Relaxed structures: WMoTe4

One point defect at a time was put into WMoTe4: Mo vacancy; W vacancy; Li interstitial. The perfect cell has 24 atoms. Its lattice was held, and the atoms relaxed.

A neutral Li interstitial in WMoTe4 (P-6m2), 24-atom cell, relaxed in rev-vdW-DF2 (VASP):
{"group": "P3m1", "cell": {"a": 7.067, "c": 14.106}, "sites": [["Li", "1a", 0, 0, 0.2516], ["Mo", "1b", "1/3", "2/3", 0.5066], ["Mo", "3d", 0.3426, 0.1713, 0.5063], ["Te", "1b", "1/3", "2/3", 0.1275], ["Te", "1b", "1/3", "2/3", 0.8608], ["Te", "1c", "2/3", "1/3", 0.3733], ["Te", "1c", "2/3", "1/3", 0.6381], ["Te", "3d", 0.166, 0.3321, 0.6343], ["Te", "3d", 0.1674, 0.3348, 0.3796], ["Te", "3d", 0.332, 0.166, 0.8652], ["Te", "3d", 0.3343, 0.1672, 0.1208], ["W", "1c", "2/3", "1/3", 0.9932], ["W", "3d", 0.1715, 0.343, 0.9937]]}
